Relaxed structures: Zr3MoC2N2

One point defect at a time was put into Zr3MoC2N2: C vacancy (next to 1 Mo and 5 Zr); N vacancy (next to 2 Mo and 4 Zr); Zr-on-Mo antisite. The perfect cell has 32 atoms. Its lattice was held, and the atoms relaxed.

Zr3MoC2N2 (P1), relaxed in r2SCAN:
32
Lattice="-5.369 -4.8576 -0.0073 -4.4117 1.6192 -5.5127 6.3263 -1.6192 -5.498" pbc="T T T"
N 0.444 -1.62 -10.32
Mo -1.172 -3.238 -9.667
C -2.409 -4.857 -8.979
C -2.409 -1.618 -8.979
Zr -3.898 -3.238 -8.276
Zr 1.471 -1.619 -8.269
N -0.032 -3.239 -7.579
N -0.032 0 -7.579
Zr -1.453 -4.857 -6.866
Zr -6.822 -3.238 -6.873
Zr -1.453 -1.619 -6.866
C -2.937 -3.238 -6.176
C 2.432 -1.619 -6.169
C -2.937 0 -6.176
Zr -4.38 -4.858 -5.485
Zr -9.749 -3.239 -5.492
Zr 0.989 -3.239 -5.478
Zr -4.38 -1.62 -5.485
N -0.513 -4.858 -4.815
N -5.882 -3.239 -4.822
N -0.513 -1.62 -4.815
Mo -2.13 -3.238 -4.162
Mo 3.239 -1.619 -4.154
Mo -2.13 0 -4.162
C -3.366 -4.857 -3.474
C -3.366 -1.618 -3.474
Zr -4.856 -3.238 -2.771
Zr 0.513 -1.619 -2.763
N -0.989 -3.239 -2.073
N -0.989 0 -2.073
Zr -2.41 -1.619 -1.361
C -3.895 -3.238 -0.671

Zr3MoC2N2 (P1), relaxed in PBEsol:
32
Lattice="-5.3233 -4.8156 -0.0051 -4.372 1.6052 -5.4647 6.2746 -1.6052 -5.4544" pbc="T T T"
Zr -3.402 -4.816 -10.902
N 0.431 -1.606 -10.223
Mo -1.131 -3.21 -9.587
C -2.38 -4.815 -8.907
C -2.38 -1.605 -8.907
Zr -3.864 -3.21 -8.199
Zr 1.459 -1.605 -8.194
N -0.028 -3.21 -7.528
N -0.028 0 -7.528
Zr -1.442 -4.815 -6.81
Zr -6.766 -3.21 -6.816
Zr -1.442 -1.605 -6.81
C -2.908 -3.21 -6.113
C 2.415 -1.605 -6.108
C -2.908 0 -6.113
Zr -4.354 -4.816 -5.442
Zr 0.969 -3.211 -5.437
Zr -4.354 -1.606 -5.442
N -0.52 -4.816 -4.764
N -5.844 -3.211 -4.769
N -0.52 -1.606 -4.764
Mo -2.082 -3.21 -4.128
Mo 3.241 -1.605 -4.123
Mo -2.082 0 -4.128
C -3.331 -4.815 -3.448
C -3.331 -1.605 -3.448
Zr -4.815 -3.21 -2.74
Zr 0.508 -1.605 -2.735
N -0.979 -3.21 -2.069
N -0.979 0 -2.069
Zr -2.394 -1.605 -1.351
C -3.86 -3.21 -0.653

A neutral C vacancy (next to 1 Mo and 5 Zr) in Zr3MoC2N2 (P1), 32-atom cell, relaxed in r2SCAN:
31
Lattice="-5.369 -4.8576 -0.0073 -4.4117 1.6192 -5.5127 6.3263 -1.6192 -5.498" pbc="T T T"
Zr 1.9 -0.055 -10.95
N 0.466 -1.59 -10.32
Mo -1.044 -3.12 -9.602
C -2.358 -4.856 -9.01
C -2.454 -1.612 -8.974
Zr -3.873 -3.226 -8.296
Zr 1.467 -1.647 -8.245
N -0.013 -3.235 -7.557
N -0.034 0.021 -7.578
Zr -1.455 -4.854 -6.875
Zr -6.78 -3.275 -6.916
Zr -1.471 -1.63 -6.881
C -2.931 -3.232 -6.186
C 2.44 -1.636 -6.169
C -2.92 0.019 -6.164
Zr -4.338 -4.856 -5.485
Zr 0.926 -3.19 -5.474
Zr -4.376 -1.619 -5.499
N -0.504 -4.857 -4.819
N -5.912 -3.235 -4.838
N -0.499 -1.644 -4.809
Mo -2.129 -3.153 -4.153
Mo 3.246 -1.698 -4.148
Mo -2.113 -0.11 -4.124
C -3.359 -4.84 -3.464
C -3.461 -1.657 -3.433
Zr -4.979 -3.24 -2.906
Zr 0.517 -1.611 -2.745
N -0.991 -3.232 -2.071
N -0.994 -0.032 -2.053
Zr -2.396 -1.58 -1.387

A neutral C vacancy (next to 1 Mo and 5 Zr) in Zr3MoC2N2 (P1), 32-atom cell, relaxed in PBEsol:
31
Lattice="-5.3233 -4.8156 -0.0051 -4.372 1.6052 -5.4647 6.2746 -1.6052 -5.4544" pbc="T T T"
Zr 1.873 -0.054 -10.866
N 0.453 -1.582 -10.232
Mo -0.996 -3.093 -9.474
C -2.319 -4.806 -8.943
C -2.419 -1.601 -8.911
Zr -3.841 -3.198 -8.221
Zr 1.458 -1.626 -8.178
N -0.01 -3.202 -7.504
N -0.031 0.024 -7.528
Zr -6.729 -3.246 -6.855
Zr -1.441 -4.813 -6.817
Zr -1.459 -1.616 -6.818
C -2.904 -3.203 -6.117
C 2.422 -1.624 -6.105
C -2.894 0.019 -6.102
Zr -4.358 -1.607 -5.46
Zr -4.317 -4.812 -5.444
Zr 0.905 -3.164 -5.445
N -0.522 -4.817 -4.762
N -5.891 -3.203 -4.784
N -0.498 -1.628 -4.766
Mo -2.082 -3.131 -4.11
Mo 3.243 -1.689 -4.117
Mo -2.066 -0.103 -4.094
C -3.317 -4.804 -3.444
C -3.418 -1.638 -3.417
Zr -4.932 -3.218 -2.866
Zr 0.511 -1.598 -2.722
N -0.982 -3.207 -2.067
N -0.985 -0.035 -2.049
Zr -2.376 -1.566 -1.38

A neutral N vacancy (next to 2 Mo and 4 Zr) in Zr3MoC2N2 (P1), 32-atom cell, relaxed in r2SCAN:
31
Lattice="-5.369 -4.8576 -0.0073 -4.4117 1.6192 -5.5127 6.3263 -1.6192 -5.498" pbc="T T T"
N 0.429 -1.64 -10.319
Mo -1.182 -3.146 -9.663
C -2.364 -4.859 -8.995
C -2.451 -1.613 -8.961
Zr -3.897 -3.246 -8.263
Zr 1.451 -1.624 -8.272
N -0.03 -3.232 -7.586
N -0.014 -0.011 -7.568
Zr -6.833 -3.245 -7.012
Zr -1.447 -4.856 -6.879
Zr -1.461 -1.618 -6.857
C -2.931 -3.235 -6.171
C 2.432 -1.62 -6.159
C -2.926 0.006 -6.166
Zr -9.732 -3.236 -5.481
Zr 0.955 -3.246 -5.473
Zr -4.373 -1.571 -5.523
Zr 1.038 -0.042 -5.487
N -0.52 -4.861 -4.806
N -0.522 -1.597 -4.812
Mo -2.094 -3.12 -4.166
Mo 3.294 -1.731 -4.142
Mo -2.125 -0.106 -4.131
C -3.346 -4.853 -3.487
C -3.418 -1.624 -3.458
Zr 0.479 -1.62 -2.764
Zr -4.863 -3.222 -2.707
N -0.987 -3.222 -2.074
N -0.982 -0.01 -2.077
Zr -2.43 -1.615 -1.35
C -3.894 -3.247 -0.674

A neutral N vacancy (next to 2 Mo and 4 Zr) in Zr3MoC2N2 (P1), 32-atom cell, relaxed in PBEsol:
31
Lattice="-5.3233 -4.8156 -0.0051 -4.372 1.6052 -5.4647 6.2746 -1.6052 -5.4544" pbc="T T T"
Zr -3.39 -4.816 -10.891
N 0.424 -1.631 -10.229
Mo -1.157 -3.112 -9.575
C -2.335 -4.817 -8.923
C -2.423 -1.6 -8.892
Zr -3.867 -3.219 -8.187
Zr 1.44 -1.609 -8.202
N -0.03 -3.206 -7.546
N -0.012 -0.006 -7.512
Zr -6.774 -3.217 -6.935
Zr -1.436 -4.814 -6.823
Zr -1.447 -1.602 -6.802
C -2.901 -3.207 -6.106
C 2.414 -1.607 -6.099
C -2.895 0.007 -6.103
Zr -4.343 -1.556 -5.479
Zr 0.932 -3.215 -5.435
Zr 1.02 -0.042 -5.445
N -0.521 -1.578 -4.766
N -0.537 -4.82 -4.749
Mo -2.05 -3.1 -4.125
Mo 3.294 -1.71 -4.109
Mo -2.089 -0.11 -4.091
C -3.304 -4.811 -3.459
C -3.384 -1.612 -3.434
Zr -4.818 -3.198 -2.682
Zr 0.48 -1.604 -2.74
N -0.978 -3.197 -2.065
N -0.975 -0.007 -2.076
Zr -2.41 -1.604 -1.343
C -3.861 -3.218 -0.657

A neutral Zr-on-Mo antisite in Zr3MoC2N2 (P1), 32-atom cell, relaxed in r2SCAN:
32
Lattice="-5.369 -4.8576 -0.0073 -4.4117 1.6192 -5.5127 6.3263 -1.6192 -5.498" pbc="T T T"
Zr -3.442 -4.855 -10.979
N 0.452 -1.644 -10.317
Mo -1.161 -3.373 -9.682
C -2.377 -1.652 -9.004
C -2.486 -4.86 -8.947
Zr -3.891 -3.253 -8.297
Zr 1.448 -1.599 -8.268
N -0.023 -3.242 -7.599
N -0.041 0.015 -7.564
Zr -1.458 -4.867 -6.903
Zr -6.843 -3.258 -6.861
Zr -1.454 -1.625 -6.929
C -2.934 -3.229 -6.187
C 2.423 -1.612 -6.178
C -2.941 -0.002 -6.186
Zr 1.018 -3.234 -5.482
Zr -4.389 -1.607 -5.486
Zr 0.971 -0.021 -5.472
N -0.508 -4.851 -4.842
N -5.895 -3.225 -4.808
N -0.504 -1.616 -4.818
Mo -2.133 0.113 -4.191
Zr -1.95 -3.245 -4.137
Mo 3.219 -1.584 -4.136
C -3.416 -4.856 -3.452
C -3.38 -1.571 -3.46
Zr -4.853 -3.258 -2.757
Zr 0.523 -1.621 -2.726
N -0.989 -3.255 -2.067
N -0.991 0.001 -2.073
Zr -2.42 -1.586 -1.328
C -3.891 -3.248 -0.659

A neutral Zr-on-Mo antisite in Zr3MoC2N2 (P1), 32-atom cell, relaxed in PBEsol:
32
Lattice="-5.3233 -4.8156 -0.0051 -4.372 1.6052 -5.4647 6.2746 -1.6052 -5.4544" pbc="T T T"
Zr -3.42 -4.815 -10.897
N 0.43 -1.626 -10.214
Mo -1.126 -3.322 -9.598
C -2.446 -4.82 -8.887
C -2.35 -1.627 -8.931
Zr -3.858 -3.223 -8.223
Zr 1.438 -1.584 -8.195
N -0.02 -3.212 -7.546
N -0.037 0.016 -7.517
Zr -1.441 -1.608 -6.859
Zr -1.447 -4.823 -6.845
Zr -6.782 -3.226 -6.802
C -2.909 -3.201 -6.137
C 2.407 -1.597 -6.111
C -2.911 -0.003 -6.119
Zr 0.994 -3.21 -5.444
Zr -4.357 -1.598 -5.442
Zr 0.953 -0.01 -5.435
N -0.508 -4.821 -4.797
N -5.848 -3.199 -4.757
N -0.507 -1.59 -4.769
Zr -1.928 -3.217 -4.101
Mo 3.224 -1.567 -4.106
Mo -2.094 0.087 -4.146
C -3.376 -4.83 -3.428
C -3.347 -1.555 -3.427
Zr -4.81 -3.224 -2.73
Zr 0.513 -1.612 -2.705
N -0.981 -0.003 -2.069
N -0.976 -3.225 -2.046
Zr -2.402 -1.581 -1.321
C -3.858 -3.222 -0.645
